Relaxed structures: Cu3AsS4

In Cu3AsS4, one S atom in 16 was replaced by F, Si or Ge. All runs used one cell of 32 atoms, in which the atoms and the lattice relaxed.

Cu3AsS4 (P-43m), relaxed in HSEsol (our DFT code):
{"group": "P-43m", "cell": {"a": 5.215}, "sites": [["As", "1a", 0, 0, 0], ["Cu", "3c", 0, 0.5, 0.5], ["S", "4e", 0.2454, 0.2454, 0.7546]]}

Cu3AsS4 (P-43m), relaxed in LDA (CP2K):
{"group": "P-43m", "cell": {"a": 5.193}, "sites": [["As", "1a", 0, 0, 0], ["Cu", "3c", 0, 0.5, 0.5], ["S", "4e", 0.2567, 0.2567, 0.7433]]}

F substituting for S in Cu3AsS4 (P-43m), 1 in 16, relaxed in r2SCAN (our DFT code):
{"group": "R3m", "cell": {"a": 14.67, "c": 9.25}, "sites": [["As", "3a", 0, 0, 0.0132], ["As", "9b", 0.0015, 0.5007, 0.999], ["Cu", "9b", 0.0829, 0.1658, 0.6649], ["Cu", "9b", 0.1662, 0.0831, 0.3363], ["Cu", "18c", 0.0022, 0.251, 0.9956], ["F", "3a", 0, 0, 0.3374], ["S", "9b", 0.0002, 0.5001, 0.2483], ["S", "9b", 0.0819, 0.1638, 0.9077], ["S", "9b", 0.1682, 0.0841, 0.5821], ["S", "18c", 0.0883, 0.4201, 0.9102]]}

F substituting for S in Cu3AsS4 (P-43m), 1 in 16, relaxed in PBEsol (our DFT code):
{"group": "R3m", "cell": {"a": 14.578, "c": 9.19}, "sites": [["As", "3a", 0, 0, 0.0158], ["As", "9b", 0.0015, 0.5008, 0.9996], ["Cu", "9b", 0.0832, 0.1664, 0.6647], ["Cu", "9b", 0.1676, 0.0838, 0.3374], ["Cu", "18c", 0.0027, 0.2514, 0.9954], ["F", "3a", 0, 0, 0.3314], ["S", "9b", 0.0823, 0.1647, 0.9074], ["S", "9b", 0.1657, 0.0828, 0.5812], ["S", "9b", 0.167, 0.334, 0.5868], ["S", "18c", 0.0891, 0.4188, 0.9082]]}

F substituting for S in Cu3AsS4 (P-43m), 1 in 16, relaxed in HSE06 (our DFT code):
{"group": "R3m", "cell": {"a": 14.759, "c": 9.3}, "sites": [["As", "3a", 0, 0, 0.0088], ["As", "9b", 0.0025, 0.5013, 0.9986], ["Cu", "9b", 0.0833, 0.1665, 0.664], ["Cu", "9b", 0.1653, 0.0826, 0.3383], ["Cu", "18c", 0.0037, 0.251, 0.9954], ["F", "3a", 0, 0, 0.3427], ["S", "9b", 0.0003, 0.5002, 0.2382], ["S", "9b", 0.0808, 0.1615, 0.9072], ["S", "9b", 0.1732, 0.0866, 0.5856], ["S", "18c", 0.0025, 0.2467, 0.2467]]}

F substituting for S in Cu3AsS4 (P-43m), 1 in 16, relaxed in HSEsol (our DFT code):
{"group": "R3m", "cell": {"a": 14.573, "c": 9.167}, "sites": [["As", "3a", 0, 0, 0.0117], ["As", "9b", 0.0022, 0.5011, 0.9985], ["Cu", "9b", 0.0832, 0.1664, 0.6641], ["Cu", "9b", 0.1645, 0.0823, 0.337], ["Cu", "18c", 0.0034, 0.2514, 0.9955], ["F", "3a", 0, 0, 0.343], ["S", "9b", 0.0001, 0.5001, 0.2407], ["S", "9b", 0.0812, 0.1623, 0.9077], ["S", "9b", 0.1717, 0.0858, 0.5845], ["S", "18c", 0.0014, 0.2462, 0.2458]]}

F substituting for S in Cu3AsS4 (P-43m), 1 in 16, relaxed in LDA (CP2K):
{"group": "R3m", "cell": {"a": 14.483, "c": 9.113}, "sites": [["As", "3a", 0, 0, 0.0193], ["As", "9b", 0.0013, 0.5006, 0.9996], ["Cu", "9b", 0.0831, 0.1662, 0.6647], ["Cu", "9b", 0.1658, 0.0829, 0.3356], ["Cu", "18c", 0.0028, 0.2516, 0.9954], ["F", "3a", 0, 0, 0.3317], ["S", "9b", 0.0823, 0.1646, 0.908], ["S", "9b", 0.1653, 0.0826, 0.5801], ["S", "9b", 0.167, 0.334, 0.588], ["S", "18c", 0.0891, 0.4186, 0.9081]]}

Si substituting for S in Cu3AsS4 (P-43m), 1 in 16, relaxed in r2SCAN (our DFT code):
{"group": "R3m", "cell": {"a": 14.782, "c": 9.303}, "sites": [["As", "3a", 0, 0, 0.0072], ["As", "9b", 0.0002, 0.5001, 0.0066], ["Cu", "9b", 0.0821, 0.1643, 0.6677], ["Cu", "9b", 0.1749, 0.0875, 0.3359], ["Cu", "18c", 0.0021, 0.2517, 0.997], ["S", "9b", 0.0008, 0.5004, 0.2596], ["S", "9b", 0.0823, 0.1645, 0.912], ["S", "9b", 0.167, 0.0835, 0.5795], ["S", "18c", 0.0846, 0.4166, 0.9084], ["Si", "3a", 0, 0, 0.2765]]}

Si substituting for S in Cu3AsS4 (P-43m), 1 in 16, relaxed in PBEsol (our DFT code):
{"group": "R3m", "cell": {"a": 14.67, "c": 9.249}, "sites": [["As", "3a", 0, 0, 0.0094], ["As", "9b", 0.0003, 0.5001, 0.0076], ["Cu", "9b", 0.0821, 0.1641, 0.6674], ["Cu", "9b", 0.1772, 0.0886, 0.3369], ["Cu", "18c", 0.0027, 0.2517, 0.9962], ["S", "9b", 0.0007, 0.5003, 0.264], ["S", "9b", 0.0829, 0.1658, 0.9106], ["S", "9b", 0.1649, 0.0825, 0.5783], ["S", "18c", 0.085, 0.4158, 0.9062], ["Si", "3a", 0, 0, 0.2821]]}

Si substituting for S in Cu3AsS4 (P-43m), 1 in 16, relaxed in HSE06 (our DFT code):
{"group": "R3m", "cell": {"a": 14.872, "c": 9.291}, "sites": [["As", "3a", 0, 0, 0.007], ["As", "9b", 0.001, 0.5005, 0.0037], ["Cu", "9b", 0.0823, 0.1646, 0.668], ["Cu", "9b", 0.1741, 0.0871, 0.3377], ["Cu", "18c", 0.002, 0.2513, 0.9971], ["S", "9b", 0.0015, 0.5007, 0.2447], ["S", "9b", 0.0809, 0.1617, 0.9144], ["S", "9b", 0.1724, 0.0862, 0.5836], ["S", "18c", 0.0035, 0.2507, 0.247], ["Si", "3a", 0, 0, 0.272]]}

Si substituting for S in Cu3AsS4 (P-43m), 1 in 16, relaxed in HSEsol (our DFT code):
{"group": "R3m", "cell": {"a": 14.684, "c": 9.177}, "sites": [["As", "3a", 0, 0, 0.0081], ["As", "9b", 0.0008, 0.5004, 0.0042], ["Cu", "9b", 0.0821, 0.1642, 0.6679], ["Cu", "9b", 0.1752, 0.0876, 0.3376], ["Cu", "18c", 0.002, 0.2514, 0.9971], ["S", "9b", 0.0016, 0.5008, 0.2471], ["S", "9b", 0.0814, 0.1628, 0.9137], ["S", "9b", 0.1711, 0.0856, 0.5827], ["S", "18c", 0.0026, 0.2505, 0.2459], ["Si", "3a", 0, 0, 0.2742]]}

Si substituting for S in Cu3AsS4 (P-43m), 1 in 16, relaxed in LDA (CP2K):
{"group": "R3m", "cell": {"a": 14.578, "c": 9.195}, "sites": [["As", "3a", 0, 0, 0.0089], ["As", "9b", 0.0001, 0.5001, 0.0077], ["Cu", "9b", 0.0821, 0.1642, 0.6676], ["Cu", "9b", 0.1767, 0.0884, 0.3369], ["Cu", "18c", 0.0026, 0.2516, 0.9964], ["S", "9b", 0.0007, 0.5003, 0.2649], ["S", "9b", 0.0833, 0.1665, 0.9104], ["S", "9b", 0.1644, 0.0822, 0.5781], ["S", "18c", 0.0851, 0.4156, 0.906], ["Si", "3a", 0, 0, 0.2798]]}

Ge substituting for S in Cu3AsS4 (P-43m), 1 in 16, relaxed in r2SCAN (our DFT code):
{"group": "R3m", "cell": {"a": 14.783, "c": 9.357}, "sites": [["As", "3a", 0, 0, 0.0045], ["As", "9b", 0.0006, 0.5003, 0.0077], ["Cu", "9b", 0.0825, 0.1649, 0.6669], ["Cu", "9b", 0.1835, 0.0918, 0.3404], ["Cu", "18c", 0.0026, 0.252, 0.996], ["Ge", "3a", 0, 0, 0.2849], ["S", "9b", 0.0001, 0.5001, 0.2607], ["S", "9b", 0.0821, 0.1641, 0.9102], ["S", "9b", 0.1672, 0.0836, 0.5803], ["S", "18c", 0.0844, 0.4166, 0.906]]}

Ge substituting for S in Cu3AsS4 (P-43m), 1 in 16, relaxed in PBEsol (our DFT code):
{"group": "R3m", "cell": {"a": 14.669, "c": 9.302}, "sites": [["As", "3a", 0, 0, 0.0063], ["As", "9b", 0.0007, 0.5003, 0.0088], ["Cu", "9b", 0.0824, 0.1649, 0.6665], ["Cu", "9b", 0.1858, 0.0929, 0.3414], ["Cu", "18c", 0.0034, 0.2522, 0.9952], ["Ge", "3a", 0, 0, 0.2903], ["S", "9b", 0.0827, 0.1655, 0.9087], ["S", "9b", 0.1651, 0.0826, 0.5792], ["S", "9b", 0.1667, 0.3334, 0.5981], ["S", "18c", 0.0848, 0.416, 0.904]]}

Ge substituting for S in Cu3AsS4 (P-43m), 1 in 16, relaxed in HSE06 (our DFT code):
{"group": "R3m", "cell": {"a": 14.876, "c": 9.358}, "sites": [["As", "3a", 0, 0, 0.0041], ["As", "9b", 0.0013, 0.5007, 0.0049], ["Cu", "9b", 0.0825, 0.165, 0.6673], ["Cu", "9b", 0.1838, 0.0919, 0.3425], ["Cu", "18c", 0.0026, 0.2516, 0.996], ["Ge", "3a", 0, 0, 0.2811], ["S", "9b", 0.001, 0.5005, 0.2463], ["S", "9b", 0.0808, 0.1616, 0.9124], ["S", "9b", 0.172, 0.086, 0.5841], ["S", "18c", 0.0033, 0.2506, 0.2443]]}

Ge substituting for S in Cu3AsS4 (P-43m), 1 in 16, relaxed in HSEsol (our DFT code):
{"group": "R3m", "cell": {"a": 14.687, "c": 9.235}, "sites": [["As", "3a", 0, 0, 0.0056], ["As", "9b", 0.0011, 0.5005, 0.0052], ["Cu", "9b", 0.0823, 0.1645, 0.6673], ["Cu", "9b", 0.1838, 0.0919, 0.3418], ["Cu", "18c", 0.0027, 0.2517, 0.9962], ["Ge", "3a", 0, 0, 0.2826], ["S", "9b", 0.0011, 0.5005, 0.2485], ["S", "9b", 0.0813, 0.1626, 0.9119], ["S", "9b", 0.1708, 0.0854, 0.583], ["S", "18c", 0.0026, 0.2506, 0.2435]]}

Ge substituting for S in Cu3AsS4 (P-43m), 1 in 16, relaxed in LDA (CP2K):
{"group": "R3m", "cell": {"a": 14.578, "c": 9.238}, "sites": [["As", "3a", 0, 0, 0.006], ["As", "9b", 0.0006, 0.5003, 0.0086], ["Cu", "9b", 0.0824, 0.1649, 0.6668], ["Cu", "9b", 0.184, 0.092, 0.3409], ["Cu", "18c", 0.0032, 0.2519, 0.9956], ["Ge", "3a", 0, 0, 0.2857], ["S", "9b", 0, 0.5, 0.2652], ["S", "9b", 0.0831, 0.1663, 0.9088], ["S", "9b", 0.1647, 0.0823, 0.5793], ["S", "18c", 0.0849, 0.4157, 0.9043]]}
